Relaxed structures: Ga3AlAs2Sb2

Biaxial strain was applied to Ga3AlAs2Sb2 in the (100) plane. Positive strain is tensile. Indices refer to the conventional cell of the ordered crystal (Pmm2). On the tetragonal axes of the simpler crystal in which Al and Ga aren't told apart, (100) is of the type {100}. The atoms and the rest of the lattice relaxed, so that the only stress is the imposed one.

Ga3AlAs2Sb2 (Pmm2), relaxed in HSE06 (our DFT code):
{"group": "Pmm2", "cell": {"a": 4.186, "b": 4.187, "c": 11.824}, "sites": [["Al", "1a", 0, 0, 0.9907], ["As", "1c", 0.5, 0, 0.3752], ["As", "1c", 0.5, 0, 0.8753], ["Ga", "1a", 0, 0, 0.4916], ["Ga", "1d", 0.5, 0.5, 0.2588], ["Ga", "1d", 0.5, 0.5, 0.7582], ["Sb", "1b", 0, 0.5, 0.1254], ["Sb", "1b", 0, 0.5, 0.6249]]}

Ga3AlAs2Sb2 (Pmm2), relaxed in LDA (GPAW):
{"group": "Pmm2", "cell": {"a": 4.14, "b": 4.141, "c": 11.666}, "sites": [["Al", "1a", 0, 0, 0.9907], ["As", "1c", 0.5, 0, 0.3755], ["As", "1c", 0.5, 0, 0.875], ["Ga", "1a", 0, 0, 0.492], ["Ga", "1d", 0.5, 0.5, 0.2588], ["Ga", "1d", 0.5, 0.5, 0.7575], ["Sb", "1b", 0, 0.5, 0.1259], ["Sb", "1b", 0, 0.5, 0.6247]]}

Ga3AlAs2Sb2 (Pmm2), relaxed in TM (VASP):
{"group": "Pmm2", "cell": {"a": 4.161, "b": 4.166, "c": 11.763}, "sites": [["Al", "1a", 0, 0, 0.01], ["As", "1b", 0, 0.5, 0.1247], ["As", "1b", 0, 0.5, 0.6245], ["Ga", "1a", 0, 0, 0.508], ["Ga", "1d", 0.5, 0.5, 0.242], ["Ga", "1d", 0.5, 0.5, 0.7418], ["Sb", "1c", 0.5, 0, 0.3747], ["Sb", "1c", 0.5, 0, 0.8744]]}

Ga3AlAs2Sb2 (Pmm2), relaxed in rev-vdW-DF2 (CP2K):
{"group": "Pmm2", "cell": {"a": 4.237, "b": 4.244, "c": 11.958}, "sites": [["Al", "1a", 0, 0, 0.9904], ["As", "1c", 0.5, 0, 0.3747], ["As", "1c", 0.5, 0, 0.8764], ["Ga", "1a", 0, 0, 0.4919], ["Ga", "1d", 0.5, 0.5, 0.2574], ["Ga", "1d", 0.5, 0.5, 0.7596], ["Sb", "1b", 0, 0.5, 0.124], ["Sb", "1b", 0, 0.5, 0.6256]]}

Ga3AlAs2Sb2 (Pmm2), -0.8% biaxial strain in the (100) plane, relaxed in HSE06 (our DFT code):
{"group": "Pmm2", "cell": {"a": 4.153, "b": 4.204, "c": 11.73}, "sites": [["Al", "1a", 0, 0, 0.0099], ["As", "1b", 0, 0.5, 0.1242], ["As", "1b", 0, 0.5, 0.6244], ["Ga", "1a", 0, 0, 0.509], ["Ga", "1d", 0.5, 0.5, 0.2422], ["Ga", "1d", 0.5, 0.5, 0.7416], ["Sb", "1c", 0.5, 0, 0.3747], ["Sb", "1c", 0.5, 0, 0.8742]]}

Ga3AlAs2Sb2 (Pmm2), -0.8% biaxial strain in the (100) plane, relaxed in PBEsol (our DFT code):
{"group": "Pmm2", "cell": {"a": 4.139, "b": 4.194, "c": 11.671}, "sites": [["Al", "1a", 0, 0, 0.0102], ["As", "1b", 0, 0.5, 0.1246], ["As", "1b", 0, 0.5, 0.6241], ["Ga", "1a", 0, 0, 0.5092], ["Ga", "1d", 0.5, 0.5, 0.2424], ["Ga", "1d", 0.5, 0.5, 0.741], ["Sb", "1c", 0.5, 0, 0.3748], ["Sb", "1c", 0.5, 0, 0.8736]]}

Ga3AlAs2Sb2 (Pmm2), -0.8% biaxial strain in the (100) plane, relaxed in r2SCAN (our DFT code):
{"group": "Pmm2", "cell": {"a": 4.149, "b": 4.2, "c": 11.712}, "sites": [["Al", "1a", 0, 0, 0.0101], ["As", "1b", 0, 0.5, 0.1245], ["As", "1b", 0, 0.5, 0.6242], ["Ga", "1a", 0, 0, 0.5091], ["Ga", "1d", 0.5, 0.5, 0.2423], ["Ga", "1d", 0.5, 0.5, 0.7412], ["Sb", "1c", 0.5, 0, 0.3748], ["Sb", "1c", 0.5, 0, 0.8738]]}

Ga3AlAs2Sb2 (Pmm2), -0.8% biaxial strain in the (100) plane, relaxed in LDA (GPAW):
{"group": "Pmm2", "cell": {"a": 4.107, "b": 4.161, "c": 11.572}, "sites": [["Al", "1a", 0, 0, 0.01], ["As", "1b", 0, 0.5, 0.1244], ["As", "1b", 0, 0.5, 0.6241], ["Ga", "1a", 0, 0, 0.5086], ["Ga", "1d", 0.5, 0.5, 0.2429], ["Ga", "1d", 0.5, 0.5, 0.7417], ["Sb", "1c", 0.5, 0, 0.3748], ["Sb", "1c", 0.5, 0, 0.8737]]}

Ga3AlAs2Sb2 (Pmm2), -0.8% biaxial strain in the (100) plane, relaxed in TM (VASP):
{"group": "Pmm2", "cell": {"a": 4.129, "b": 4.184, "c": 11.666}, "sites": [["Al", "1a", 0, 0, 0.0109], ["As", "1b", 0, 0.5, 0.1245], ["As", "1b", 0, 0.5, 0.624], ["Ga", "1a", 0, 0, 0.5087], ["Ga", "1d", 0.5, 0.5, 0.2421], ["Ga", "1d", 0.5, 0.5, 0.7415], ["Sb", "1c", 0.5, 0, 0.3744], ["Sb", "1c", 0.5, 0, 0.874]]}

Ga3AlAs2Sb2 (Pmm2), -0.8% biaxial strain in the (100) plane, relaxed in rev-vdW-DF2 (CP2K):
{"group": "Pmm2", "cell": {"a": 4.21, "b": 4.258, "c": 11.861}, "sites": [["Al", "1a", 0, 0, 0.0106], ["As", "1b", 0, 0.5, 0.1235], ["As", "1b", 0, 0.5, 0.6246], ["Ga", "1a", 0, 0, 0.5082], ["Ga", "1d", 0.5, 0.5, 0.2409], ["Ga", "1d", 0.5, 0.5, 0.7428], ["Sb", "1c", 0.5, 0, 0.3738], ["Sb", "1c", 0.5, 0, 0.8756]]}

Ga3AlAs2Sb2 (Pmm2), +0.8% biaxial strain in the (100) plane, relaxed in HSE06 (our DFT code):
{"group": "Pmm2", "cell": {"a": 4.169, "b": 4.22, "c": 11.919}, "sites": [["Al", "1a", 0, 0, 0.9912], ["As", "1c", 0.5, 0, 0.3749], ["As", "1c", 0.5, 0, 0.8749], ["Ga", "1a", 0, 0, 0.4921], ["Ga", "1d", 0.5, 0.5, 0.2591], ["Ga", "1d", 0.5, 0.5, 0.7584], ["Sb", "1b", 0, 0.5, 0.1249], ["Sb", "1b", 0, 0.5, 0.6245]]}

Ga3AlAs2Sb2 (Pmm2), +0.8% biaxial strain in the (100) plane, relaxed in PBEsol (our DFT code):
{"group": "Pmm2", "cell": {"a": 4.152, "b": 4.206, "c": 11.859}, "sites": [["Al", "1a", 0, 0, 0.9909], ["As", "1c", 0.5, 0, 0.375], ["As", "1c", 0.5, 0, 0.8742], ["Ga", "1a", 0, 0, 0.492], ["Ga", "1d", 0.5, 0.5, 0.2599], ["Ga", "1d", 0.5, 0.5, 0.7586], ["Sb", "1b", 0, 0.5, 0.1253], ["Sb", "1b", 0, 0.5, 0.6241]]}

Ga3AlAs2Sb2 (Pmm2), +0.8% biaxial strain in the (100) plane, relaxed in r2SCAN (our DFT code):
{"group": "Pmm2", "cell": {"a": 4.165, "b": 4.216, "c": 11.901}, "sites": [["Al", "1a", 0, 0, 0.991], ["As", "1c", 0.5, 0, 0.3751], ["As", "1c", 0.5, 0, 0.8747], ["Ga", "1a", 0, 0, 0.4919], ["Ga", "1d", 0.5, 0.5, 0.2594], ["Ga", "1d", 0.5, 0.5, 0.7583], ["Sb", "1b", 0, 0.5, 0.1253], ["Sb", "1b", 0, 0.5, 0.6243]]}

Ga3AlAs2Sb2 (Pmm2), +0.8% biaxial strain in the (100) plane, relaxed in LDA (GPAW):
{"group": "Pmm2", "cell": {"a": 4.119, "b": 4.174, "c": 11.759}, "sites": [["Al", "1a", 0, 0, 0.9912], ["As", "1c", 0.5, 0, 0.375], ["As", "1c", 0.5, 0, 0.8745], ["Ga", "1a", 0, 0, 0.4926], ["Ga", "1d", 0.5, 0.5, 0.2592], ["Ga", "1d", 0.5, 0.5, 0.7579], ["Sb", "1b", 0, 0.5, 0.1253], ["Sb", "1b", 0, 0.5, 0.6242]]}

Ga3AlAs2Sb2 (Pmm2), +0.8% biaxial strain in the (100) plane, relaxed in TM (VASP):
{"group": "Pmm2", "cell": {"a": 4.14, "b": 4.195, "c": 11.854}, "sites": [["Al", "1a", 0, 0, 0.9908], ["As", "1c", 0.5, 0, 0.3752], ["As", "1c", 0.5, 0, 0.8746], ["Ga", "1a", 0, 0, 0.4921], ["Ga", "1d", 0.5, 0.5, 0.2595], ["Ga", "1d", 0.5, 0.5, 0.7581], ["Sb", "1b", 0, 0.5, 0.1254], ["Sb", "1b", 0, 0.5, 0.6243]]}

Ga3AlAs2Sb2 (Pmm2), +1.6% biaxial strain in the (100) plane, relaxed in HSE06 (our DFT code):
{"group": "Pmm2", "cell": {"a": 4.153, "b": 4.254, "c": 12.013}, "sites": [["Al", "1a", 0, 0, 0.9916], ["As", "1c", 0.5, 0, 0.3746], ["As", "1c", 0.5, 0, 0.8746], ["Ga", "1a", 0, 0, 0.4925], ["Ga", "1d", 0.5, 0.5, 0.2593], ["Ga", "1d", 0.5, 0.5, 0.7587], ["Sb", "1b", 0, 0.5, 0.1245], ["Sb", "1b", 0, 0.5, 0.6241]]}

Ga3AlAs2Sb2 (Pmm2), +1.6% biaxial strain in the (100) plane, relaxed in PBEsol (our DFT code):
{"group": "Pmm2", "cell": {"a": 4.129, "b": 4.239, "c": 11.953}, "sites": [["Al", "1a", 0, 0, 0.9915], ["As", "1c", 0.5, 0, 0.3745], ["As", "1c", 0.5, 0, 0.8737], ["Ga", "1a", 0, 0, 0.4925], ["Ga", "1d", 0.5, 0.5, 0.2605], ["Ga", "1d", 0.5, 0.5, 0.7593], ["Sb", "1b", 0, 0.5, 0.1246], ["Sb", "1b", 0, 0.5, 0.6234]]}

Ga3AlAs2Sb2 (Pmm2), +1.6% biaxial strain in the (100) plane, relaxed in r2SCAN (our DFT code):
{"group": "Pmm2", "cell": {"a": 4.149, "b": 4.249, "c": 11.995}, "sites": [["Al", "1a", 0, 0, 0.9914], ["As", "1c", 0.5, 0, 0.3748], ["As", "1c", 0.5, 0, 0.8744], ["Ga", "1a", 0, 0, 0.4924], ["Ga", "1d", 0.5, 0.5, 0.2597], ["Ga", "1d", 0.5, 0.5, 0.7585], ["Sb", "1b", 0, 0.5, 0.1249], ["Sb", "1b", 0, 0.5, 0.624]]}

Ga3AlAs2Sb2 (Pmm2), +1.6% biaxial strain in the (100) plane, relaxed in LDA (GPAW):
{"group": "Pmm2", "cell": {"a": 4.094, "b": 4.207, "c": 11.852}, "sites": [["Al", "1a", 0, 0, 0.9918], ["As", "1c", 0.5, 0, 0.3745], ["As", "1c", 0.5, 0, 0.8738], ["Ga", "1a", 0, 0, 0.4932], ["Ga", "1d", 0.5, 0.5, 0.26], ["Ga", "1d", 0.5, 0.5, 0.7587], ["Sb", "1b", 0, 0.5, 0.1246], ["Sb", "1b", 0, 0.5, 0.6235]]}

Ga3AlAs2Sb2 (Pmm2), +1.6% biaxial strain in the (100) plane, relaxed in TM (VASP):
{"group": "Pmm2", "cell": {"a": 4.121, "b": 4.228, "c": 11.948}, "sites": [["Al", "1a", 0, 0, 0.9916], ["As", "1c", 0.5, 0, 0.3748], ["As", "1c", 0.5, 0, 0.8743], ["Ga", "1a", 0, 0, 0.4922], ["Ga", "1d", 0.5, 0.5, 0.2599], ["Ga", "1d", 0.5, 0.5, 0.7582], ["Sb", "1b", 0, 0.5, 0.1252], ["Sb", "1b", 0, 0.5, 0.6237]]}

Ga3AlAs2Sb2 (Pmm2), +1.6% biaxial strain in the (100) plane, other dimensions held, relaxed in HSE06 (our DFT code):
{"group": "Pmm2", "cell": {"a": 4.186, "b": 4.254, "c": 12.013}, "sites": [["Al", "1a", 0, 0, 0.9914], ["As", "1c", 0.5, 0, 0.3748], ["As", "1c", 0.5, 0, 0.8749], ["Ga", "1a", 0, 0, 0.4923], ["Ga", "1d", 0.5, 0.5, 0.259], ["Ga", "1d", 0.5, 0.5, 0.7584], ["Sb", "1b", 0, 0.5, 0.1248], ["Sb", "1b", 0, 0.5, 0.6244]]}

Ga3AlAs2Sb2 (Pmm2), +1.6% biaxial strain in the (100) plane, other dimensions held, relaxed in PBEsol (our DFT code):
{"group": "Pmm2", "cell": {"a": 4.174, "b": 4.239, "c": 11.953}, "sites": [["Al", "1a", 0, 0, 0.9911], ["As", "1c", 0.5, 0, 0.3749], ["As", "1c", 0.5, 0, 0.8742], ["Ga", "1a", 0, 0, 0.4922], ["Ga", "1d", 0.5, 0.5, 0.2599], ["Ga", "1d", 0.5, 0.5, 0.7587], ["Sb", "1b", 0, 0.5, 0.1251], ["Sb", "1b", 0, 0.5, 0.624]]}

Ga3AlAs2Sb2 (Pmm2), +1.6% biaxial strain in the (100) plane, other dimensions held, relaxed in r2SCAN (our DFT code):
{"group": "Pmm2", "cell": {"a": 4.182, "b": 4.249, "c": 11.995}, "sites": [["Al", "1a", 0, 0, 0.9912], ["As", "1c", 0.5, 0, 0.375], ["As", "1c", 0.5, 0, 0.8747], ["Ga", "1a", 0, 0, 0.4922], ["Ga", "1d", 0.5, 0.5, 0.2594], ["Ga", "1d", 0.5, 0.5, 0.7582], ["Sb", "1b", 0, 0.5, 0.1251], ["Sb", "1b", 0, 0.5, 0.6243]]}

Ga3AlAs2Sb2 (Pmm2), +1.6% biaxial strain in the (100) plane, other dimensions held, relaxed in LDA (GPAW):
{"group": "Pmm2", "cell": {"a": 4.14, "b": 4.207, "c": 11.852}, "sites": [["Al", "1a", 0, 0, 0.9914], ["As", "1c", 0.5, 0, 0.3749], ["As", "1c", 0.5, 0, 0.8743], ["Ga", "1a", 0, 0, 0.4927], ["Ga", "1d", 0.5, 0.5, 0.2594], ["Ga", "1d", 0.5, 0.5, 0.7581], ["Sb", "1b", 0, 0.5, 0.1252], ["Sb", "1b", 0, 0.5, 0.6241]]}

Ga3AlAs2Sb2 (Pmm2), +1.6% biaxial strain in the (100) plane, other dimensions held, relaxed in TM (VASP):
{"group": "Pmm2", "cell": {"a": 4.166, "b": 4.228, "c": 11.948}, "sites": [["Al", "1a", 0, 0, 0.9911], ["As", "1c", 0.5, 0, 0.375], ["As", "1c", 0.5, 0, 0.8749], ["Ga", "1a", 0, 0, 0.4921], ["Ga", "1d", 0.5, 0.5, 0.2588], ["Ga", "1d", 0.5, 0.5, 0.7583], ["Sb", "1b", 0, 0.5, 0.1252], ["Sb", "1b", 0, 0.5, 0.6245]]}

Ga3AlAs2Sb2 (Pmm2), +1.6% biaxial strain in the (100) plane, other dimensions held, relaxed in rev-vdW-DF2 (CP2K):
{"group": "Pmm2", "cell": {"a": 4.238, "b": 4.312, "c": 12.148}, "sites": [["Al", "1a", 0, 0, 0.9916], ["As", "1c", 0.5, 0, 0.3746], ["As", "1c", 0.5, 0, 0.8755], ["Ga", "1a", 0, 0, 0.4925], ["Ga", "1d", 0.5, 0.5, 0.2589], ["Ga", "1d", 0.5, 0.5, 0.7589], ["Sb", "1b", 0, 0.5, 0.1239], ["Sb", "1b", 0, 0.5, 0.6241]]}
